Computed properties of Zr2VCo2Cu (C2/m)

Zr2VCo2Cu was built from Zr2VCo3 (R-3m) by replacing 33.3% of the Co by Cu in an ordered pattern.

Method
Our DFT code relaxed the cell in r2SCAN, with our DFT code's soft PAW datasets, plane waves to 500 eV, Gaussian smearing of 0.1 eV. That geometry also served for PBEsol+SOC (VASP). A copy was also relaxed with the hybrid HSE06 (our DFT code) and PBEsol (our DFT code).

Computing times, on virtual CPUs of a shared AMD EPYC server
Method | k-points | One run
r2SCAN (our DFT code) | 10×10×10 | 2.5 min on 1 CPU
PBEsol (our DFT code) | 10×10×10 | 87 s on 1 CPU
PBEsol+SOC (VASP) | 10×10×10 | not given
MVS (VASP) | 10×10×10 | not given
LAK (VASP) | 10×10×10 | not given
HSE06 (our DFT code) | 8×8×8 | 66 s on 6 CPUs
HSE12s (our DFT code) | 8×8×8 | 88 s on 6 CPUs
One run is the wall time to compute the 6-atom cell from scratch, at fixed geometry with those k-points, plus any analysis of its bands, orbitals and charges, which differs between methods.

The properties listed below are for a state with no moment on Co. HSE06 tends to make a metal's bands too wide and its moments too large, so a GGA is often nearer to measurement. The density of states is a broadened average over interpolated bands, and can be 20% or more from the value at the Fermi level itself.

Structure
Monoclinic, C2/m (No. 12), with a = 8.171 Å, b = 5.082 Å, c = 5.066 Å, β = 124.3°
V 2a (0, 0, 0)
Cu 2c (0, 0, 1/2)
Co 4e (1/4, 1/4, 0)
Zr 4i (0.618, 0, 0.357)

Properties
Property | r2SCAN | HSE06 | PBEsol | PBEsol+SOC
Formation energy (eV/atom) | −0.138 | 0.059 | −0.242 | n/a
Volume per atom (Å³) | 14.48 | 14.44 | 14.17 | n/a
Bulk modulus (GPa) | 171 | 168 | 177 | n/a
Density of states within 0.4 eV of E_F (states/eV per atom) | 1.01 | 0.66 | 1.09 | 1.11
Shear modulus (GPa) | 71 | 69 | 73 | n/a
Debye temperature from elasticity (K) | 410 | 402 | 414 | n/a

It has no band gap in r2SCAN, and the states at the Fermi level are mainly Co d, Zr d and V d. It has none in HSE06 or HSE12s either.

Stability
At 0 K, PBEsol finds no imaginary vibration at the zone centre. Its r2SCAN energy of mixing from Zr2VCo3 and Zr2VCu3 in the R-3m structure is +38 meV/atom.